Relaxed structures: Y6GaSb2

Films of Y6GaSb2 with (10-10) faces were cut to different thicknesses. Each has the bulk's composition, and bare surfaces. Indices refer to the conventional cell of the ordered crystal (P-62m). The in-plane lattice was held at the bulk's, and all atoms relaxed.

Y6GaSb2 (P-62m), relaxed in PBEsol (GPAW):
{"group": "P-62m", "cell": {"a": 8.137, "c": 4.196}, "sites": [["Ga", "1a", 0, 0, 0], ["Sb", "2d", "1/3", "2/3", 0.5], ["Y", "3f", 0, 0.5955, 0], ["Y", "3g", 0, 0.2488, 0.5]]}

The (10-10) surface of Y6GaSb2 (P-62m), 7.1 Å film, relaxed in r2SCAN (VASP):
9
Lattice="8.2285 0 0 0 4.3036 0 0 0 18.7016" pbc="T T F"
Y 2.117 0 6.73
Sb 8.192 2.152 7.126
Y 5.15 2.152 7.435
Ga 4.453 0 9.351
Y 7.588 0 9.351
Y 2.299 2.152 9.351
Y 5.15 2.152 11.266
Sb 8.192 2.152 11.575
Y 2.117 0 11.971

The (10-10) surface of Y6GaSb2 (P-62m), 7.1 Å film, relaxed in PBEsol (GPAW):
9
Lattice="8.1365 0 0 0 4.1962 0 0 0 18.7016" pbc="T T F"
Y 2.112 0 6.733
Sb 8.112 2.098 7.154
Y 5.101 2.098 7.448
Ga 4.365 0 9.351
Y 7.473 0 9.351
Y 2.264 2.098 9.351
Y 5.101 2.098 11.253
Sb 8.112 2.098 11.548
Y 2.112 0 11.969

The (10-10) surface of Y6GaSb2 (P-62m), 14.1 Å film, relaxed in r2SCAN (VASP):
18
Lattice="8.2285 0 0 0 4.3036 0 0 0 25.7534" pbc="T T F"
Y 1.955 0 6.78
Y 5.046 2.152 7.256
Sb 8.069 2.152 7.295
Ga 4.302 0 9.127
Y 2.255 2.152 9.354
Y 7.534 0 9.495
Y 5.184 2.152 10.962
Sb 0.117 2.152 11.766
Y 2.567 0 12.203
Y 6.682 0 13.55
Sb 4.231 2.152 13.987
Y 1.07 2.152 14.791
Y 3.42 0 16.258
Y 6.369 2.152 16.399
Ga 0.187 0 16.626
Y 0.932 2.152 18.498
Sb 3.955 2.152 18.459
Y 6.069 0 18.974

The (10-10) surface of Y6GaSb2 (P-62m), 14.1 Å film, relaxed in PBEsol (GPAW):
18
Lattice="8.1365 0 0 0 4.1962 0 0 0 25.7534" pbc="T T F"
Y 1.983 0 6.821
Y 5.018 2.098 7.288
Sb 8.009 2.098 7.344
Ga 4.244 0 9.137
Y 2.219 2.098 9.403
Y 7.429 0 9.511
Y 5.119 2.098 10.984
Sb 0.094 2.098 11.779
Y 2.497 0 12.238
Y 6.566 0 13.516
Sb 4.163 2.098 13.974
Y 1.051 2.098 14.769
Y 3.361 0 16.242
Y 6.287 2.098 16.35
Ga 0.176 0 16.617
Sb 3.941 2.098 18.41
Y 0.95 2.098 18.465
Y 6.051 0 18.933

The (10-10) surface of Y6GaSb2 (P-62m), 21.2 Å film, relaxed in r2SCAN (VASP):
27
Lattice="8.2285 0 0 0 4.3036 0 0 0 32.8052" pbc="T T F"
Y 1.922 0 6.74
Y 5.004 2.152 7.215
Sb 8.034 2.152 7.253
Ga 4.256 0 9.084
Y 2.211 2.152 9.323
Y 7.477 0 9.444
Y 5.14 2.152 10.935
Sb 0.056 2.152 11.715
Y 2.557 0 12.146
Y 6.645 0 13.54
Sb 4.215 2.152 13.999
Y 1.126 2.152 14.644
Ga 0.062 0 16.403
Y 3.383 0 16.403
Y 6.234 2.152 16.403
Y 1.126 2.152 18.161
Sb 4.215 2.152 18.806
Y 6.645 0 19.265
Y 2.557 0 20.659
Sb 0.056 2.152 21.09
Y 5.14 2.152 21.87
Y 7.477 0 23.361
Y 2.211 2.152 23.482
Ga 4.256 0 23.721
Y 5.004 2.152 25.59
Sb 8.034 2.152 25.552
Y 1.922 0 26.065

The (10-10) surface of Y6GaSb2 (P-62m), 21.2 Å film, relaxed in PBEsol (GPAW):
27
Lattice="8.1365 0 0 0 4.1962 0 0 0 32.8052" pbc="T T F"
Y 1.949 0 6.822
Y 4.976 2.098 7.287
Sb 7.974 2.098 7.341
Ga 4.201 0 9.135
Y 2.172 2.098 9.413
Y 7.376 0 9.498
Y 5.073 2.098 10.996
Sb 0.036 2.098 11.765
Y 2.487 0 12.23
Y 6.547 0 13.546
Sb 4.166 2.098 14.027
Y 1.113 2.098 14.666
Ga 0.064 0 16.403
Y 3.396 0 16.403
Y 6.176 2.098 16.403
Y 1.113 2.098 18.139
Sb 4.166 2.098 18.778
Y 6.547 0 19.259
Y 2.487 0 20.575
Sb 0.036 2.098 21.04
Y 5.073 2.098 21.809
Y 7.376 0 23.307
Y 2.172 2.098 23.392
Ga 4.201 0 23.67
Y 4.976 2.098 25.518
Sb 7.974 2.098 25.464
Y 1.949 0 25.983
